Relaxed structures: CuI

In a sheet of CuI, every I atom was replaced by Cl or Br. Each began in the structure of CuI, and the atoms and the in-plane lattice relaxed within its symmetry.

A sheet of CuI, relaxed in PBEsol (GPAW):
4
Lattice="4.0834 0 0 -2.0417 3.5363 0 0 0 16.8381" pbc="T T F"
I 0 0 6.513
Cu 2.042 1.179 7.744
Cu 0 0 9.092
I 2.042 1.179 10.323

A sheet of CuI, relaxed in PBE (VASP):
4
Lattice="4.1787 0 0 -2.0894 3.6189 0 0 0 16.8381" pbc="T T F"
I 0 0 6.51
Cu 2.089 1.206 7.72
Cu 0 0 9.116
I 2.089 1.206 10.327

A sheet of CuI, relaxed in SCAN (GPAW):
4
Lattice="4.1202 0 0 -2.0601 3.5682 0 0 0 16.8381" pbc="T T F"
I 0 0 6.501
Cu 2.06 1.189 7.766
Cu 0 0 9.07
I 2.06 1.189 10.335

A sheet of CuI, relaxed in LDA (SIESTA):
4
Lattice="4.0248 0 0 -2.0124 3.4856 0 0 0 16.8381" pbc="T T F"
I 0 0 6.499
Cu 2.012 1.162 7.752
Cu 0 0 9.084
I 2.012 1.162 10.337

A sheet of CuCl, unstable to distortion according to a learned potential, relaxed in PBEsol (GPAW):
4
Lattice="3.7133 0 0 -1.8567 3.2158 0 0 0 16.4457" pbc="T T F"
Cl 0 0 6.551
Cu 1.857 1.072 7.504
Cu 0 0 8.941
Cl 1.857 1.072 9.895

A sheet of CuCl, unstable to distortion according to a learned potential, relaxed in PBE (VASP):
4
Lattice="3.8039 0 0 -1.9019 3.2943 0 0 0 16.4457" pbc="T T F"
Cl 0 0 6.545
Cu 1.902 1.098 7.483
Cu 0 0 8.963
Cl 1.902 1.098 9.9

A sheet of CuCl, unstable to distortion according to a learned potential, relaxed in LDA (SIESTA):
4
Lattice="3.655 0 0 -1.8275 3.1653 0 0 0 16.4457" pbc="T T F"
Cl 0 0 6.547
Cu 1.827 1.055 7.48
Cu 0 0 8.966
Cl 1.827 1.055 9.899

A sheet of CuBr, relaxed in PBEsol (GPAW):
4
Lattice="3.862 0 0 -1.931 3.3446 0 0 0 16.6034" pbc="T T F"
Br 0 0 6.508
Cu 1.931 1.115 7.643
Cu 0 0 8.96
Br 1.931 1.115 10.096

A sheet of CuBr, relaxed in PBE (VASP):
4
Lattice="3.9557 0 0 -1.9778 3.4257 0 0 0 16.6034" pbc="T T F"
Br 0 0 6.499
Cu 1.978 1.142 7.628
Cu 0 0 8.975
Br 1.978 1.142 10.105

A sheet of CuBr, held on the lattice of CuI, relaxed in PBEsol (GPAW):
4
Lattice="4.0834 0 0 -2.0417 3.5364 0 0 0 16.8381" pbc="T T F"
Br 0 0 6.709
Cu 2.042 1.179 7.709
Cu 0 0 9.127
Br 2.042 1.179 10.127

A sheet of CuBr, held on the lattice of CuI, relaxed in PBE (VASP):
4
Lattice="4.1786 0 0 -2.0893 3.6188 0 0 0 16.8381" pbc="T T F"
Br 0 0 6.698
Cu 2.089 1.206 7.691
Cu 0 0 9.145
Br 2.089 1.206 10.138

A sheet of CuBr, held on the lattice of CuI, relaxed in SCAN (GPAW):
4
Lattice="4.1206 0 0 -2.0603 3.5685 0 0 0 16.8381" pbc="T T F"
Br 0 0 6.69
Cu 2.06 1.19 7.73
Cu 0 0 9.106
Br 2.06 1.19 10.146

A sheet of CuBr, held on the lattice of CuI, relaxed in LDA (SIESTA):
4
Lattice="4.0249 0 0 -2.0125 3.4857 0 0 0 16.8381" pbc="T T F"
Br 0 0 6.718
Cu 2.012 1.162 7.684
Cu 0 0 9.152
Br 2.012 1.162 10.118
